Crystal record: RbCo2O3 (R-3m)

The starting structure is that of KPd2O3 (R-3m), with Pd replaced by Co, and K replaced by Rb.

Method
VASP relaxed the atoms and the lattice in PBE+U, with PBE PAW potentials (O, Co, Rb_sv), a 520 eV cutoff, Gaussian smearing of 0.05 eV, U = 3.32 eV on Co d and 5×5×5 k-points along the computed cell's own vectors. The spins are collinear and spin–orbit coupling is left out, so no moment has an orbital part. An atom's moment is the part within a sphere round it, so the atoms' moments needn't add up to the cell's. In a test, such moments on V to Ni lay typically 0.2 to 0.4 μB from measured ordered moments. In a test, a search of spin orders like the one below ended with antiparallel spins for three in four known antiferromagnets, and with parallel ones for seven in eight ferromagnets.

Computing times, on virtual CPUs of a shared Intel Xeon server
Method | k-points | Work | Runs | Total CPU time
PBE+U (VASP) | 5×5×5 | 1 cell of 12 atoms, relaxed | 21 | 23 h
A total includes any relaxation, mostly from another method's geometry, and further runs for band edges, spin states, other properties or references, whose cells and meshes can differ.

The PBE+U formation energy is against the pure elements, each relaxed by the same method but with no U on Co. It includes the fitted corrections of Wang et al. (2021) that the Materials Project uses: −0.687 eV for each O and −1.638 eV for each Co. In a test on known compounds, such values lay typically 0.05 eV per atom from measured enthalpies, and over 0.18 in one case of ten. It doesn't show whether the crystal is stable against other compounds.

Structure
The crystal is trigonal, R-3m (No. 166, hexagonal axes), with a = 5.758 Å, c = 19.440 Å. These and the sites are of the conventional cell, and the computed one has 12 atoms.

Element | Site | Position | Spin moment in PBE+U (μB)
O | 18h | 0.3417, 0.1709, 0.0486 | 0.01
Co | 9e | 0, 1/2, 0 | 1.34
Co | 3a | 0, 0, 0 | −0.02
Rb | 6c | 0, 0, 0.1660 | 0.00

Results
Property | Method and value
Net spin moment of the 12-atom cell | PBE+U gives 4.00 μB
Formation energy | PBE+U gives −1.328 eV/atom
Volume | PBE+U gives 15.51 Å³ per atom

In PBE+U the state given has parallel spins, and a gap at the computed k-points. Its spins started with sizes of 0.6 μB on Co. The crystal was first relaxed from a start with parallel spins, and two other patterns of signs were then tried at that geometry. The first state is the one given. The nearest other had antiparallel spins that cancel, and lay within 1 meV per atom of Co of it, above or below. So small a difference leaves the true order open. The same was done from high starting moments on Co, which ended 53 meV per atom higher, with up to 2.6 μB on Co. The relaxation kept the symmetry of the atoms and their starting spins. Any distortions of under 0.02 Å were then averaged out.